Relaxed structures: Cu2CdSiS2Se2

In Cu2CdSiS2Se2, every Cu atom was replaced by Li or Au. Each began in the structure of Cu2CdSiS2Se2, and the atoms and the lattice relaxed within its symmetry.

Cu2CdSiS2Se2 (Fmm2), relaxed in PBEsol (VASP):
{"group": "Fmm2", "cell": {"a": 7.828, "b": 7.868, "c": 10.545}, "sites": [["Cd", "4a", 0, 0, 0.2291], ["Cu", "8b", 0.25, 0.25, 0.0004], ["S", "8d", 0.2186, 0, 0.6049], ["Se", "8c", 0, 0.2256, 0.869], ["Si", "4a", 0, 0, 0.7309]]}

Cu2CdSiS2Se2 (Fmm2), relaxed in OFR2 (VASP):
{"group": "Fmm2", "cell": {"a": 7.843, "b": 7.891, "c": 10.522}, "sites": [["Cd", "4a", 0, 0, 0.2292], ["Cu", "8b", 0.25, 0.25, 0.0001], ["S", "8d", 0.2181, 0, 0.6053], ["Se", "8c", 0, 0.2251, 0.8687], ["Si", "4a", 0, 0, 0.7311]]}

Cu2CdSiS2Se2 (Fmm2), relaxed in BLYP+D3 (SIESTA):
{"group": "Fmm2", "cell": {"a": 7.957, "b": 8.03, "c": 10.725}, "sites": [["Cd", "4a", 0, 0, 0.2321], ["Cu", "8b", 0.25, 0.25, 0.0002], ["S", "8d", 0.2198, 0, 0.6064], ["Se", "8c", 0, 0.225, 0.8665], ["Si", "4a", 0, 0, 0.7302]]}

Li2CdSiS2Se2 (Fmm2), relaxed in r2SCAN (VASP):
{"group": "Fmm2", "cell": {"a": 7.867, "b": 8.032, "c": 11.203}, "sites": [["Cd", "4a", 0, 0, 0.2348], ["Li", "8b", 0.25, 0.25, 0.4967], ["S", "8d", 0.2157, 0, 0.6153], ["Se", "8c", 0, 0.22, 0.8593], ["Si", "4a", 0, 0, 0.7312]]}

Li2CdSiS2Se2 (Fmm2), relaxed in OFR2 (VASP):
{"group": "Fmm2", "cell": {"a": 7.804, "b": 7.989, "c": 11.114}, "sites": [["Cd", "4a", 0, 0, 0.2345], ["Li", "8b", 0.25, 0.25, 0.497], ["S", "8d", 0.2171, 0, 0.6137], ["Se", "8c", 0, 0.2212, 0.8605], ["Si", "4a", 0, 0, 0.7315]]}

Li2CdSiS2Se2 (Fmm2), relaxed in HSE06 (VASP):
{"group": "Fmm2", "cell": {"a": 7.855, "b": 8.034, "c": 11.238}, "sites": [["Cd", "4a", 0, 0, 0.235], ["Li", "8b", 0.25, 0.25, 0.4971], ["S", "8d", 0.2156, 0, 0.6156], ["Se", "8c", 0, 0.2197, 0.8585], ["Si", "4a", 0, 0, 0.7311]]}

Au2CdSiS2Se2 (Fmm2), unstable to distortion according to a learned potential, relaxed in r2SCAN (VASP):
{"group": "Fmm2", "cell": {"a": 7.965, "b": 8.337, "c": 11.324}, "sites": [["Au", "8b", 0.25, 0.25, 0.0099], ["Cd", "4a", 0, 0, 0.2336], ["S", "8d", 0.2182, 0, 0.6143], ["Se", "8c", 0, 0.2199, 0.8492], ["Si", "4a", 0, 0, 0.7282]]}

Au2CdSiS2Se2 (Fmm2), unstable to distortion according to a learned potential, relaxed in HSE06 (VASP):
{"group": "Fmm2", "cell": {"a": 7.978, "b": 8.275, "c": 11.394}, "sites": [["Au", "8b", 0.25, 0.25, 0.0052], ["Cd", "4a", 0, 0, 0.2336], ["S", "8d", 0.2173, 0, 0.6176], ["Se", "8c", 0, 0.2202, 0.8501], ["Si", "4a", 0, 0, 0.7292]]}

Au2CdSiS2Se2 (Fmm2), unstable to distortion according to a learned potential, relaxed in BLYP+D3 (SIESTA):
{"group": "Fmm2", "cell": {"a": 7.936, "b": 8.502, "c": 11.315}, "sites": [["Au", "8b", 0.25, 0.25, 0.0129], ["Cd", "4a", 0, 0, 0.2287], ["S", "8d", 0.2192, 0, 0.6133], ["Se", "8c", 0, 0.2243, 0.8474], ["Si", "4a", 0, 0, 0.7325]]}
